Crystal record: CTl4Cl6O (R3m)

This crystal was built from CB4Cl6O (R3m) by replacing B by Tl.

Structure relaxed by r2SCAN+rVV10 in the program VASP. Also run on that structure: the hybrid HSE06 (VASP) and GLLB-SC (GPAW). Relaxed separately: rev-vdW-DF2 (VASP).

Computing times, on virtual CPUs of a shared AMD EPYC server
Method | k-points | One run
r2SCAN+rVV10 (VASP) | 4×4×4 | not given
rev-vdW-DF2 (VASP) | 4×4×4 | not given
GLLB-SC (GPAW) | 4×4×4 | 5.8 min on 2 CPUs
TASK (GPAW) | 4×4×4 | 4.8 min on 8 CPUs
DD-PBE0 (VASP) | 2×2×2 | not given
HSE06 (VASP) | 2×2×2 | not given
One run is the wall time to compute the 12-atom cell from scratch, at fixed geometry with those k-points, plus any analysis of its bands, orbitals and charges, which differs between methods. One run of DD-PBE0 (VASP) leaves out the run for its permittivity.

An atom moved by 2.6 Å as the cell relaxed, so its bonds may not be those that it was built with. The cell's proportions changed by 23% as it relaxed. A machine-learned potential finds that this structure, once disturbed, distorts and gains at least 103 meV per atom. Spin-orbit coupling is left out of the properties listed below, though the crystal holds Tl. The formation energy's elemental references include diamond-cubic C.

Band gap (eV): r2SCAN+rVV10 gives 1.18, HSE06 gives 1.81, rev-vdW-DF2 gives 0.82, GLLB-SC gives 1.87
Formation energy (eV/atom): r2SCAN+rVV10 gives −0.821, rev-vdW-DF2 gives −0.760
Volume per atom (Å³): r2SCAN+rVV10 gives 27.77, rev-vdW-DF2 gives 28.38
Harmonic-mean hole mass (m_e): r2SCAN+rVV10 gives 1.13, rev-vdW-DF2 gives 1.11

In r2SCAN+rVV10 the gap is nearly direct; the valence edge is mainly Cl p; the conduction edge is mainly Cl p and Tl s.

The crystal is trigonal, R3m (No. 160, hexagonal axes), with a = 11.077 Å, c = 9.407 Å. Its sites are Tl 3a (0, 0, 0.730), 9b (0.3138, 0.1569, 0.264); C 3a (0, 0, 0.252); O 3a (0, 0, 0.373); Cl 9b (0.5622, 0.1243, 0.270), 9b (0.2163, 0.4325, 0.254).